Relaxed structures: Ga4As3Bi

In Ga4As3Bi, one As atom in 12 was replaced by Ge, Se or Sn. All runs used one cell of 32 atoms, in which the atoms and the lattice relaxed.

Ga4As3Bi (P-43m), relaxed in vdW-DF2 (VASP):
{"group": "P-43m", "cell": {"a": 6.121}, "sites": [["As", "3c", 0, 0.5, 0.5], ["Bi", "1a", 0, 0, 0], ["Ga", "4e", 0.2608, 0.2608, 0.7392]]}

Ga4As3Bi (P-43m), relaxed in r2SCAN+SOC (our DFT code):
{"group": "P-43m", "cell": {"a": 5.84}, "sites": [["As", "3c", 0, 0.5, 0.5], ["Bi", "1a", 0, 0, 0], ["Ga", "4e", 0.2615, 0.2615, 0.7385]]}

Ge substituting for As in Ga4As3Bi (P-43m), 1 in 12, relaxed in r2SCAN (our DFT code):
{"group": "I-42m", "cell": {"a": 11.671, "c": 11.678}, "sites": [["As", "2a", 0, 0, 0], ["As", "4c", 0, 0.5, 0], ["As", "16j", 0.0009, 0.2504, 0.7506], ["Bi", "8i", 0.249, 0.249, 0.5014], ["Ga", "8i", 0.1162, 0.1162, 0.6306], ["Ga", "8i", 0.1193, 0.1193, 0.131], ["Ga", "16j", 0.1188, 0.3802, 0.3696], ["Ge", "2b", 0, 0, 0.5]]}

Ge substituting for As in Ga4As3Bi (P-43m), 1 in 12, relaxed in PBEsol (our DFT code):
{"group": "I-42m", "cell": {"a": 11.655, "c": 11.654}, "sites": [["As", "2a", 0, 0, 0], ["As", "4c", 0, 0.5, 0], ["As", "16j", 0.001, 0.2504, 0.7506], ["Bi", "8i", 0.2489, 0.2489, 0.5015], ["Ga", "8i", 0.1161, 0.1161, 0.631], ["Ga", "8i", 0.1191, 0.1191, 0.1311], ["Ga", "16j", 0.1186, 0.3802, 0.3695], ["Ge", "2b", 0, 0, 0.5]]}

Ge substituting for As in Ga4As3Bi (P-43m), 1 in 12, relaxed in vdW-DF2 (VASP):
{"group": "I-42m", "cell": {"a": 12.246, "c": 12.242}, "sites": [["As", "2a", 0, 0, 0], ["As", "4c", 0, 0.5, 0], ["As", "16j", 0.0008, 0.2504, 0.7505], ["Bi", "8i", 0.2489, 0.2489, 0.5014], ["Ga", "8i", 0.1163, 0.1163, 0.6305], ["Ga", "8i", 0.1197, 0.1197, 0.1305], ["Ga", "16j", 0.1192, 0.38, 0.3699], ["Ge", "2b", 0, 0, 0.5]]}

Ge substituting for As in Ga4As3Bi (P-43m), 1 in 12, relaxed in r2SCAN+SOC (our DFT code):
{"group": "I-42m", "cell": {"a": 11.672, "c": 11.678}, "sites": [["As", "2a", 0, 0, 0], ["As", "4c", 0, 0.5, 0], ["As", "16j", 0.0011, 0.2504, 0.7505], ["Bi", "8i", 0.2491, 0.2491, 0.5014], ["Ga", "8i", 0.1161, 0.1161, 0.6303], ["Ga", "8i", 0.1192, 0.1192, 0.1312], ["Ga", "16j", 0.1187, 0.3803, 0.3695], ["Ge", "2b", 0, 0, 0.5]]}

Se substituting for As in Ga4As3Bi (P-43m), 1 in 12, relaxed in r2SCAN (our DFT code):
{"group": "I-42m", "cell": {"a": 11.701, "c": 11.793}, "sites": [["As", "2a", 0, 0, 0], ["As", "4c", 0, 0.5, 0], ["As", "16j", 0.0013, 0.2508, 0.248], ["Bi", "8i", 0.2493, 0.2493, 0.4984], ["Ga", "8i", 0.1196, 0.1196, 0.1291], ["Ga", "8i", 0.1236, 0.1236, 0.6378], ["Ga", "16j", 0.118, 0.3811, 0.3695], ["Se", "2b", 0, 0, 0.5]]}

Se substituting for As in Ga4As3Bi (P-43m), 1 in 12, relaxed in PBEsol (our DFT code):
{"group": "I-42m", "cell": {"a": 11.677, "c": 11.767}, "sites": [["As", "2a", 0, 0, 0], ["As", "4c", 0, 0.5, 0], ["As", "16j", 0.0014, 0.2507, 0.2481], ["Bi", "8i", 0.2494, 0.2494, 0.4982], ["Ga", "8i", 0.1196, 0.1196, 0.1292], ["Ga", "8i", 0.1234, 0.1234, 0.6373], ["Ga", "16j", 0.118, 0.3813, 0.3693], ["Se", "2b", 0, 0, 0.5]]}

Se substituting for As in Ga4As3Bi (P-43m), 1 in 12, relaxed in vdW-DF2 (VASP):
{"group": "I-42m", "cell": {"a": 12.272, "c": 12.351}, "sites": [["As", "2a", 0, 0, 0], ["As", "4c", 0, 0.5, 0], ["As", "16j", 0.0012, 0.2507, 0.2482], ["Bi", "8i", 0.2498, 0.2498, 0.498], ["Ga", "8i", 0.1198, 0.1198, 0.1291], ["Ga", "8i", 0.1246, 0.1246, 0.6369], ["Ga", "16j", 0.1183, 0.3809, 0.3697], ["Se", "2b", 0, 0, 0.5]]}

Se substituting for As in Ga4As3Bi (P-43m), 1 in 12, relaxed in r2SCAN+SOC (our DFT code):
{"group": "I-42m", "cell": {"a": 11.704, "c": 11.788}, "sites": [["As", "2a", 0, 0, 0], ["As", "4c", 0, 0.5, 0], ["As", "16j", 0.0013, 0.2508, 0.2481], ["Bi", "8i", 0.2493, 0.2493, 0.4983], ["Ga", "8i", 0.1196, 0.1196, 0.1292], ["Ga", "8i", 0.1236, 0.1236, 0.6377], ["Ga", "16j", 0.118, 0.3813, 0.3694], ["Se", "2b", 0, 0, 0.5]]}

Se substituting for As in Ga4As3Bi (P-43m), 1 in 12, relaxed in HSE06 (our DFT code):
{"group": "I-42m", "cell": {"a": 11.725, "c": 11.805}, "sites": [["As", "2a", 0, 0, 0], ["As", "4c", 0, 0.5, 0], ["As", "16j", 0.0013, 0.2507, 0.2483], ["Bi", "8i", 0.2493, 0.2493, 0.4983], ["Ga", "8i", 0.1196, 0.1196, 0.1292], ["Ga", "8i", 0.1234, 0.1234, 0.6376], ["Ga", "16j", 0.118, 0.3813, 0.3693], ["Se", "2b", 0, 0, 0.5]]}

Sn substituting for As in Ga4As3Bi (P-43m), 1 in 12, relaxed in r2SCAN (our DFT code):
{"group": "I-42m", "cell": {"a": 11.717, "c": 11.764}, "sites": [["As", "2a", 0, 0, 0], ["As", "4c", 0, 0.5, 0], ["As", "16j", 0.0008, 0.2525, 0.7536], ["Bi", "8i", 0.2491, 0.2491, 0.5008], ["Ga", "8i", 0.1193, 0.1193, 0.1294], ["Ga", "8i", 0.122, 0.122, 0.6398], ["Ga", "16j", 0.1171, 0.38, 0.3707], ["Sn", "2b", 0, 0, 0.5]]}

Sn substituting for As in Ga4As3Bi (P-43m), 1 in 12, relaxed in PBEsol (our DFT code):
{"group": "I-42m", "cell": {"a": 11.697, "c": 11.739}, "sites": [["As", "2a", 0, 0, 0], ["As", "4c", 0, 0.5, 0], ["As", "16j", 0.0007, 0.2525, 0.7538], ["Bi", "8i", 0.2489, 0.2489, 0.5009], ["Ga", "8i", 0.1192, 0.1192, 0.1295], ["Ga", "8i", 0.1218, 0.1218, 0.6402], ["Ga", "16j", 0.1169, 0.3799, 0.3706], ["Sn", "2b", 0, 0, 0.5]]}

Sn substituting for As in Ga4As3Bi (P-43m), 1 in 12, relaxed in vdW-DF2 (VASP):
{"group": "I-42m", "cell": {"a": 12.295, "c": 12.331}, "sites": [["As", "2a", 0, 0, 0], ["As", "4c", 0, 0.5, 0], ["As", "16j", 0.0008, 0.2523, 0.7533], ["Bi", "8i", 0.2488, 0.2488, 0.5009], ["Ga", "8i", 0.1197, 0.1197, 0.1288], ["Ga", "8i", 0.1217, 0.1217, 0.6393], ["Ga", "16j", 0.1177, 0.3798, 0.371], ["Sn", "2b", 0, 0, 0.5]]}

Sn substituting for As in Ga4As3Bi (P-43m), 1 in 12, relaxed in r2SCAN+SOC (our DFT code):
{"group": "I-42m", "cell": {"a": 11.716, "c": 11.771}, "sites": [["As", "2a", 0, 0, 0], ["As", "4c", 0, 0.5, 0], ["As", "16j", 0.0009, 0.2525, 0.7535], ["Bi", "8i", 0.2493, 0.2493, 0.5008], ["Ga", "8i", 0.1191, 0.1191, 0.1298], ["Ga", "8i", 0.1219, 0.1219, 0.6395], ["Ga", "16j", 0.117, 0.38, 0.3706], ["Sn", "2b", 0, 0, 0.5]]}

Sn substituting for As in Ga4As3Bi (P-43m), 1 in 12, relaxed in HSE06 (our DFT code):
{"group": "I-42m", "cell": {"a": 11.717, "c": 11.835}, "sites": [["As", "2a", 0, 0, 0], ["As", "4c", 0, 0.5, 0], ["As", "16j", 0.0006, 0.2527, 0.7541], ["Bi", "8i", 0.2485, 0.2485, 0.5004], ["Ga", "8i", 0.1198, 0.1198, 0.1291], ["Ga", "8i", 0.1221, 0.1221, 0.6407], ["Ga", "16j", 0.117, 0.3797, 0.371], ["Sn", "2b", 0, 0, 0.5]]}
